Relaxed structures: Cu2InAlO4

In Cu2InAlO4, one Al atom in 4 was replaced by Zn or Ge. All runs used one cell of 32 atoms, in which the atoms and the lattice relaxed.

Zn substituting for Al in Cu2InAlO4 (P-3m1), 1 in 4, relaxed in PBEsol (VASP):
{"group": "P-3m1", "cell": {"a": 6.217, "c": 11.486}, "sites": [["Al", "3e", 0, 0.5, 0], ["Cu", "2d", "1/3", "2/3", 0.7591], ["Cu", "6i", 0.1784, 0.3568, 0.2378], ["In", "1b", 0, 0, 0.5], ["In", "3f", 0, 0.5, 0.5], ["O", "2d", "1/3", "2/3", 0.6002], ["O", "2d", "1/3", "2/3", 0.9157], ["O", "6i", 0.1668, 0.3335, 0.3979], ["O", "6i", 0.1794, 0.3587, 0.0797], ["Zn", "1a", 0, 0, 0]]}

Ge substituting for Al in Cu2InAlO4 (P-3m1), 1 in 4, relaxed in PBEsol (VASP):
{"group": "P-3m1", "cell": {"a": 6.21, "c": 11.562}, "sites": [["Al", "3e", 0, 0.5, 0], ["Cu", "2d", "1/3", "2/3", 0.7604], ["Cu", "6i", 0.177, 0.3539, 0.2398], ["Ge", "1a", 0, 0, 0], ["In", "1b", 0, 0, 0.5], ["In", "3f", 0, 0.5, 0.5], ["O", "2d", "1/3", "2/3", 0.6019], ["O", "2d", "1/3", "2/3", 0.9197], ["O", "6i", 0.1669, 0.3338, 0.3982], ["O", "6i", 0.1746, 0.3492, 0.0796]]}
